Relaxed structures: YSc4In3N8

In YSc4In3N8, one N atom in 16 (site 5 of 8) was replaced by C, O or P. All runs used one cell of 32 atoms, in which the atoms and the lattice relaxed.

YSc4In3N8 (Pm), relaxed in r2SCAN+D3(BJ)-ATM:
{"group": "Pm", "cell": {"a": 5.64, "b": 3.261, "c": 10.747, "beta": 99.55}, "sites": [["In", "1a", 0.7556, 0, 0.251], ["In", "1b", 0.4958, 0.5, 0.0012], ["In", "1b", 0.7512, 0.5, 0.7505], ["N", "1a", 0.129, 0, 0.374], ["N", "1a", 0.3619, 0, 0.1265], ["N", "1a", 0.6241, 0, 0.8753], ["N", "1a", 0.892, 0, 0.622], ["N", "1b", 0.1214, 0.5, 0.876], ["N", "1b", 0.3577, 0.5, 0.6304], ["N", "1b", 0.6286, 0.5, 0.3729], ["N", "1b", 0.8847, 0.5, 0.1208], ["Sc", "1a", 0.2464, 0, 0.7532], ["Sc", "1a", 0.9948, 0, 0.999], ["Sc", "1b", 0.0065, 0.5, 0.5011], ["Sc", "1b", 0.247, 0.5, 0.2456], ["Y", "1a", 0.5033, 0, 0.5003]]}

C substituting for N (site 5 of 8) in YSc4In3N8 (Pm), 1 in 16, relaxed in r2SCAN:
32
Lattice="5.662 -3.2744 0.035 -5.662 -3.2744 -0.035 1.8219 3.2744 -10.6658" pbc="T T T"
In 4.64 -1.637 -10.634
In 4.616 1.637 -10.627
N 0.939 -1.637 -9.389
C 0.881 1.637 -9.367
N -2.073 -0.012 -9.341
N 3.589 0.012 -9.306
In -0.002 -3.283 -7.99
Sc 2.767 -1.637 -8.029
In -0.002 0.008 -7.99
Sc 2.782 1.637 -8.019
N -0.947 -1.637 -6.718
N 1.881 -3.262 -6.643
N 4.688 -1.637 -6.636
N 1.881 -0.012 -6.643
Y -1.892 -3.272 -5.345
Sc -4.713 -1.637 -5.341
Sc 0.966 -1.637 -5.319
Y -1.892 -0.003 -5.345
N 0.083 -3.274 -4.032
N -2.962 -1.637 -3.962
N 0.083 0 -4.032
N 2.698 -1.637 -3.938
In -0.953 -4.912 -2.681
In -0.949 -1.637 -2.666
Sc 1.86 -3.27 -2.632
Sc 1.86 -0.004 -2.632
N -1.903 -3.3 -1.377
N 0.933 -4.912 -1.319
N 3.759 -3.249 -1.342
N 0.914 -1.637 -1.33
Sc -0.022 -3.291 -0.032
Sc 5.64 -3.258 0.003

C substituting for N (site 5 of 8) in YSc4In3N8 (Pm), 1 in 16, relaxed in PBEsol:
32
Lattice="5.6323 -3.2601 0.0416 -5.6323 -3.2601 -0.0416 1.7995 3.2601 -10.6008" pbc="T T T"
In 4.602 -1.63 -10.561
In 4.573 1.63 -10.555
N 0.937 -1.63 -9.335
N -2.086 -0.011 -9.285
C 0.87 1.63 -9.312
N 3.546 0.011 -9.243
Sc 2.747 -1.63 -7.976
Sc 2.759 1.63 -7.966
In -0.003 -3.269 -7.941
In -0.003 0.009 -7.941
N -0.954 -1.63 -6.675
N 1.873 -3.249 -6.598
N 4.651 -1.63 -6.584
N 1.873 -0.011 -6.598
Y -1.885 -3.256 -5.315
Sc -4.691 -1.63 -5.315
Sc 0.958 -1.63 -5.287
Y -1.885 -0.004 -5.315
N 0.086 -3.259 -4.021
N 0.086 -0.001 -4.021
N -2.96 -1.63 -3.945
N 2.671 -1.63 -3.915
In -0.949 -1.63 -2.659
Sc 1.843 -3.256 -2.61
In 4.681 -1.63 -2.634
Sc 1.843 -0.004 -2.61
N -1.898 -3.287 -1.372
N 0.925 -4.89 -1.315
N 3.734 -3.234 -1.33
N 0.903 -1.63 -1.323
Sc -0.027 -3.278 -0.028
Sc 5.605 -3.242 0.013

C substituting for N (site 5 of 8) in YSc4In3N8 (Pm), 1 in 16, relaxed in r2SCAN+D3(BJ)-ATM:
32
Lattice="5.6469 -3.2664 0.0343 -5.6469 -3.2664 -0.0343 1.818 3.2664 -10.6393" pbc="T T T"
In 4.63 -1.633 -10.609
In 4.605 1.633 -10.601
N 0.938 -1.633 -9.365
N -2.064 -0.011 -9.317
N 3.583 0.011 -9.283
C 0.882 1.633 -9.343
In -0.002 -3.275 -7.972
Sc 2.761 -1.633 -8.008
In -0.002 0.008 -7.972
Sc 2.776 1.633 -7.998
N -0.944 -1.633 -6.701
N 1.876 -3.255 -6.627
N 4.675 -1.633 -6.621
N 1.876 -0.012 -6.627
Y -1.887 -3.264 -5.331
Sc -4.701 -1.633 -5.328
Sc 0.962 -1.633 -5.307
Y -1.887 -0.003 -5.331
N 0.083 -3.266 -4.023
N -2.954 -1.633 -3.951
N 0.083 0 -4.023
N 2.692 -1.633 -3.927
In -0.95 -4.9 -2.675
In -0.947 -1.633 -2.66
Sc 1.855 -3.262 -2.624
Sc 1.855 -0.004 -2.624
N -1.899 -3.291 -1.372
N 0.929 -4.9 -1.317
N 3.748 -3.242 -1.338
N 0.911 -1.633 -1.326
Sc -0.022 -3.283 -0.031
Sc 5.625 -3.25 0.003

O substituting for N (site 5 of 8) in YSc4In3N8 (Pm), 1 in 16, relaxed in r2SCAN:
32
Lattice="5.6574 -3.2628 0.0181 -5.6574 -3.2628 -0.0181 1.8516 3.2628 -10.6269" pbc="T T T"
In 4.667 1.631 -10.611
O 1.066 1.631 -9.357
N 0.969 -1.631 -9.333
N -1.948 0.009 -9.306
N 3.71 -0.009 -9.288
Sc -2.823 -1.631 -7.975
Sc 2.798 -1.631 -7.992
In -0.022 -3.229 -7.937
In -0.022 -0.033 -7.937
N 1.883 -3.274 -6.683
N -0.967 -1.631 -6.674
N 4.732 -1.631 -6.696
N 1.883 0.011 -6.683
Y -1.906 -3.267 -5.298
Y 3.751 -3.258 -5.28
Sc -4.701 -1.631 -5.333
Sc 0.945 -1.631 -5.295
N 0.077 -3.264 -4.007
N 0.077 0.001 -4.007
N -2.951 -1.631 -3.932
N 2.707 -1.631 -3.906
In -0.953 -1.631 -2.656
Sc 1.833 -3.259 -2.647
In 4.7 -1.631 -2.646
Sc 1.833 -0.003 -2.647
N 0.882 -4.894 -1.303
N 3.773 -3.285 -1.276
N -1.884 -3.241 -1.294
N 0.909 -1.631 -1.292
In 2.749 -4.894 -0.02
Sc 0.004 -3.279 -0.046
Sc 5.662 -3.246 -0.028

O substituting for N (site 5 of 8) in YSc4In3N8 (Pm), 1 in 16, relaxed in PBEsol:
32
Lattice="5.6306 -3.2471 0.0213 -5.6306 -3.2471 -0.0213 1.8367 3.2471 -10.5685" pbc="T T T"
In 4.637 1.624 -10.551
N 0.968 -1.624 -9.285
N -1.953 0.009 -9.252
O 1.073 1.624 -9.309
N 3.678 -0.009 -9.23
In -0.024 -3.214 -7.889
Sc -2.812 -1.624 -7.932
Sc 2.781 -1.624 -7.943
In -0.024 -0.033 -7.889
N 1.879 -3.258 -6.641
N -0.97 -1.624 -6.627
N 4.7 -1.624 -6.648
N 1.879 0.011 -6.641
Y -1.9 -3.252 -5.267
Sc -4.679 -1.624 -5.306
Sc 0.94 -1.624 -5.267
Y 3.731 -3.242 -5.246
N 0.083 -3.248 -3.997
N 0.083 0.001 -3.997
N -2.95 -1.624 -3.915
N 2.681 -1.624 -3.886
In -0.95 -1.624 -2.652
Sc 1.821 -3.244 -2.63
In 4.675 -1.624 -2.638
Sc 1.821 -0.003 -2.63
N 0.873 -4.871 -1.299
N 3.752 -3.27 -1.269
N -1.878 -3.224 -1.291
N 0.903 -1.624 -1.288
In 2.73 -4.871 -0.016
Sc 0.002 -3.262 -0.047
Sc 5.632 -3.232 -0.026

O substituting for N (site 5 of 8) in YSc4In3N8 (Pm), 1 in 16, relaxed in r2SCAN+D3(BJ)-ATM:
32
Lattice="5.6423 -3.255 0.0174 -5.6423 -3.255 -0.0174 1.8479 3.255 -10.6004" pbc="T T T"
In 4.656 1.627 -10.586
N 0.968 -1.627 -9.311
N -1.942 0.009 -9.282
N 3.7 -0.009 -9.265
O 1.059 1.627 -9.334
Sc -2.814 -1.627 -7.955
Sc 2.792 -1.627 -7.972
In -0.021 -3.222 -7.919
In -0.021 -0.033 -7.919
N 1.878 -3.266 -6.667
N -0.963 -1.627 -6.657
N 4.72 -1.627 -6.68
N 1.878 0.011 -6.667
Y -1.901 -3.26 -5.284
Y 3.742 -3.25 -5.266
Sc -4.688 -1.627 -5.32
Sc 0.943 -1.627 -5.283
N 0.078 -3.256 -3.997
N 0.078 0.001 -3.997
N -2.943 -1.627 -3.921
N 2.7 -1.627 -3.896
In -0.95 -1.627 -2.65
Sc 1.83 -3.252 -2.639
In 4.688 -1.627 -2.641
Sc 1.83 -0.003 -2.639
N 0.88 -4.882 -1.3
N 3.763 -3.277 -1.274
N -1.88 -3.233 -1.291
N 0.907 -1.627 -1.289
Sc 0.004 -6.493 -0.045
In 2.744 -4.882 -0.019
Sc 0.004 -3.272 -0.045

P substituting for N (site 5 of 8) in YSc4In3N8 (Pm), 1 in 16, relaxed in r2SCAN:
32
Lattice="5.7363 -3.3101 0.0217 -5.7363 -3.3101 -0.0217 1.8712 3.3101 -10.761" pbc="T T T"
In -0.981 -1.655 -10.75
N 1.024 -1.655 -9.495
N -2.096 -0.027 -9.419
N 3.641 0.027 -9.398
P 0.843 1.655 -9.443
Sc -2.757 -1.655 -8.108
Sc 2.785 -1.655 -8.121
In -0.019 -3.25 -7.931
In -0.019 -0.06 -7.931
N 1.911 -3.273 -6.677
N -0.984 -1.655 -6.734
N 1.911 -0.037 -6.677
N 4.767 -1.655 -6.639
Y -1.926 -3.317 -5.36
Sc -4.772 -1.655 -5.375
Y 3.81 -3.303 -5.339
Sc 1.002 -1.655 -5.332
N 0.086 -3.311 -4.06
N 0.086 0 -4.06
N -2.996 -1.655 -3.994
N 2.725 -1.655 -3.992
Sc 1.901 -3.289 -2.692
In -0.943 -1.655 -2.666
In 4.755 -1.655 -2.709
Sc 1.901 -0.021 -2.692
N 0.946 -4.965 -1.377
N -1.916 -3.343 -1.419
N 3.82 -3.277 -1.397
N 0.97 -1.655 -1.368
Sc 0.063 -6.53 -0.103
In 2.734 -4.965 -0.076
Sc 0.063 -3.4 -0.103

P substituting for N (site 5 of 8) in YSc4In3N8 (Pm), 1 in 16, relaxed in PBEsol:
32
Lattice="5.7075 -3.2934 0.0254 -5.7075 -3.2934 -0.0254 1.8547 3.2934 -10.6986" pbc="T T T"
In -0.979 -1.647 -10.681
N 1.025 -1.647 -9.444
N -2.108 -0.028 -9.364
P 0.831 1.647 -9.393
N 3.6 0.028 -9.338
Sc -2.748 -1.647 -8.058
Sc 2.759 -1.647 -8.07
In -0.023 -3.234 -7.878
In -0.023 -0.059 -7.878
N -0.989 -1.647 -6.684
N 1.907 -3.259 -6.637
N 4.736 -1.647 -6.587
N 1.907 -0.035 -6.637
Y -1.919 -3.3 -5.329
Y 3.789 -3.287 -5.304
Sc -4.749 -1.647 -5.347
Sc 0.993 -1.647 -5.301
N 0.092 -3.293 -4.049
N -2.992 -1.647 -3.974
N 2.7 -1.647 -3.971
N 0.092 -0.001 -4.049
Sc 1.892 -3.273 -2.675
In -0.938 -1.647 -2.657
In 4.727 -1.647 -2.701
Sc 1.892 -0.02 -2.675
N 0.936 -4.94 -1.379
N -1.906 -3.325 -1.413
N 3.801 -3.262 -1.387
N 0.968 -1.647 -1.358
Sc 0.066 -6.497 -0.109
In 2.709 -4.94 -0.069
Sc 0.066 -3.383 -0.109

P substituting for N (site 5 of 8) in YSc4In3N8 (Pm), 1 in 16, relaxed in r2SCAN+D3(BJ)-ATM:
32
Lattice="5.7195 -3.3017 0.021 -5.7195 -3.3017 -0.021 1.867 3.3017 -10.7318" pbc="T T T"
In -0.978 -1.651 -10.72
N 1.02 -1.651 -9.468
N -2.085 -0.026 -9.392
N 3.635 0.026 -9.371
P 0.845 1.651 -9.418
Sc -2.751 -1.651 -8.08
Sc 2.781 -1.651 -8.097
In -0.021 -3.241 -7.914
In -0.021 -0.061 -7.914
N 1.906 -3.268 -6.66
N -0.979 -1.651 -6.713
N 1.906 -0.034 -6.66
N 4.752 -1.651 -6.625
Sc -4.757 -1.651 -5.363
Y -1.92 -3.308 -5.344
Y 3.8 -3.295 -5.323
Sc 0.997 -1.651 -5.319
N 0.087 -3.302 -4.049
N -2.986 -1.651 -3.981
N 2.719 -1.651 -3.98
N 0.087 0 -4.049
Sc 1.896 -3.281 -2.683
In -0.94 -1.651 -2.66
In 4.742 -1.651 -2.703
Sc 1.896 -0.021 -2.683
N 0.942 -4.953 -1.375
N -1.91 -3.334 -1.413
N 3.809 -3.27 -1.392
N 0.968 -1.651 -1.363
Sc 0.061 -6.514 -0.103
In 2.726 -4.953 -0.075
Sc 0.061 -3.391 -0.103
